Ti6Cr5Al (Immm)

This crystal was modelled from Ti6Mn5Al (Immm) by replacing Mn by Cr.

How was it computed?
The geometry is from PBEsol (Quantum ESPRESSO, 40 Ry cutoff) under symmetry constraints. Single-point runs followed with r2SCAN (VASP) and MS-PBEl (VASP). Values from the machine-learned potential SevenNet-0 follow a separate relaxation.

Computing times, on virtual CPUs of a shared Intel Xeon server
Method | k-points | One run
PBEsol (Quantum ESPRESSO) | 8×8×8 | 14 min on 16 CPUs
r2SCAN (VASP) | 8×8×8 | not given
MS-PBEl (VASP) | 8×8×8 | not given
SevenNet-0 | n/a | under 1 s on 1 CPU
One run is the wall time to compute the 12-atom cell from scratch, at fixed geometry with those k-points, plus any analysis of its bands, orbitals and charges, which differs between methods.

MS-PBEl is a meta-GGA “made simple”, meant for molecules on metals. The density of states is a broadened average over interpolated bands, and can be 20% or more from the value at the Fermi level itself. The spins were started parallel, and another order may lie lower.

Where are the atoms?
{"space_group": "Immm (No. 71)", "abc_angstrom": [4.276, 6.117, 12.755], "angles": [90, 90, 90], "sites": [["Al", "2c", 0, 0, 0.5], ["Ti", "4g", 0, 0.231, 0], ["Ti", "8l", 0, 0.2596, 0.3272], ["Cr", "2b", 0.5, 0, 0], ["Cr", "4i", 0, 0, 0.1669], ["Cr", "4j", 0, 0.5, 0.1643]]}

What is known of its stability?
At 0 K, SevenNet-0 finds no imaginary vibration in a supercell of 48 atoms.

What does the calculation predict?
Formation energy (eV/atom): PBEsol gives −0.003, SevenNet-0 gives −0.178
Spin moment per atom (μB): PBEsol gives 0.32, r2SCAN gives 0.63, MS-PBEl gives 0.59
Volume per atom (Å³): PBEsol gives 13.90, SevenNet-0 gives 14.29
Bulk modulus (GPa): SevenNet-0 gives 157
Density of states within 0.4 eV of E_F (states/eV per atom): PBEsol gives 1.38, r2SCAN gives 0.94, MS-PBEl gives 1.03

It has no band gap in PBEsol, and the states at the Fermi level are mainly Cr d and Ti d.